Cubic Sr2TiNbO6 from first principles

Sr2TiNbO6 was derived from Ba2TiSnO6 (Imm2; itself made from BaTiO3 by substitution) by replacing Ba by Sr, then replacing Sn by Zr, then replacing Zr by Nb.

How was it computed?
The geometry is from PBEsol (VASP, 520 eV cutoff) under symmetry constraints. Values from the machine-learned potential MACE-MPA-0 follow a separate relaxation.

Computing times, on virtual CPUs of a shared server
Method | k-points | One run
PBEsol (VASP) | 8×8×8 | 2.4 min on 1 CPU
LAK (VASP) | 8×8×8 | 4.4 min on 2 CPUs
MACE-MPA-0 | n/a | under 1 s on 1 CPU
One run is the wall time to compute the 10-atom cell from scratch, at fixed geometry with those k-points, plus any analysis of its bands, orbitals and charges, which differs between methods.

The density of states is a broadened average over interpolated bands, and can be 20% or more from the value at the Fermi level itself.

Where are the atoms?
{"space_group": "Fm-3m (No. 225)", "abc_angstrom": [7.916, 7.916, 7.916], "angles": [90, 90, 90], "sites": [["O", "24e", 0, 0, 0.2516], ["Ti", "4b", 0, 0, 0.5], ["Nb", "4a", 0, 0, 0], ["Sr", "8c", 0.25, 0.25, 0.25]]}

What does the calculation predict?
Property | PBEsol | MACE-MPA-0
Formation energy (eV/atom) | −3.153 | −3.116
Volume per atom (Å³) | 12.40 | 12.95
Bulk modulus (GPa) | n/a | 169
Density of states at E_F (states/eV per atom) | 0.20 | n/a

It has no band gap in PBEsol, and the states at the Fermi level are mainly Ti d and Nb d.

What is known of its stability?
At 0 K, MACE-MPA-0 finds it unstable, with imaginary vibration at the zone centre (down to 94i cm⁻¹).